Crystal record: Mg3ZnSiGeO8 (P3m1)

This crystal was modelled from Mg3ZnSi2O8 (P-3m1; itself made from Mg2SiO4 by substitution) by replacing 50% of the Si by Ge in an ordered pattern.

How was it computed?
The geometry is from PBEsol (VASP, 520 eV cutoff) under symmetry constraints. Single-point runs followed with the hybrid HSE06@PBE (GPAW). Values from the machine-learned potential MACE-MPA-0+D3(BJ) follow a separate relaxation.

Computing times, on virtual CPUs of a shared Intel Xeon server
Method | k-points | One run
PBEsol (VASP) | 6×6×6 | not given
mBJ (VASP) | 6×6×6 | not given
HSE06@PBE (GPAW) | 3×3×3 | 2.7 min on 4 CPUs
MACE-MPA-0+D3(BJ) | n/a | under 1 s on 1 CPU
One run is the wall time to compute the 14-atom cell from scratch, at fixed geometry with those k-points, plus any analysis of its bands, orbitals and charges, which differs between methods.

Where are the atoms?
The crystal is trigonal (P3m1). Its primitive cell in fractional coordinates:
a, b, c = 5.966, 5.966, 4.878 Å; α, β, γ = 90°, 90°, 120°
O 0.3333 0.6667 0.2945
O 0.8114 0.1886 0.2216
O 0.6667 0.3333 0.7358
O 0.8114 0.6227 0.2216
O 0.3773 0.1886 0.2216
O 0.1806 0.8194 0.7663
O 0.1806 0.3612 0.7663
O 0.6388 0.8194 0.7663
Mg 0.502 0.0039 0.5026
Mg 0.9961 0.498 0.5026
Mg 0.502 0.498 0.5026
Ge 0.3333 0.6667 0.9405
Si 0.6667 0.3333 0.0706
Zn 0 0 0.9873

What does the calculation predict?
Property | PBEsol | HSE06@PBE | MACE-MPA-0+D3(BJ)
Band gap (eV) | 3.31 | 5.29 | n/a
Formation energy (eV/atom) | −2.398 | n/a | −2.520
Volume per atom (Å³) | 10.74 | n/a | 10.88
Mean static permittivity | 10.0 | n/a | n/a
Bulk modulus (GPa) | 123 | n/a | 114

In PBEsol the gap is indirect; the valence edge is mainly O p.

What is known of its stability?
At 0 K, PBEsol finds no imaginary vibration at the zone centre.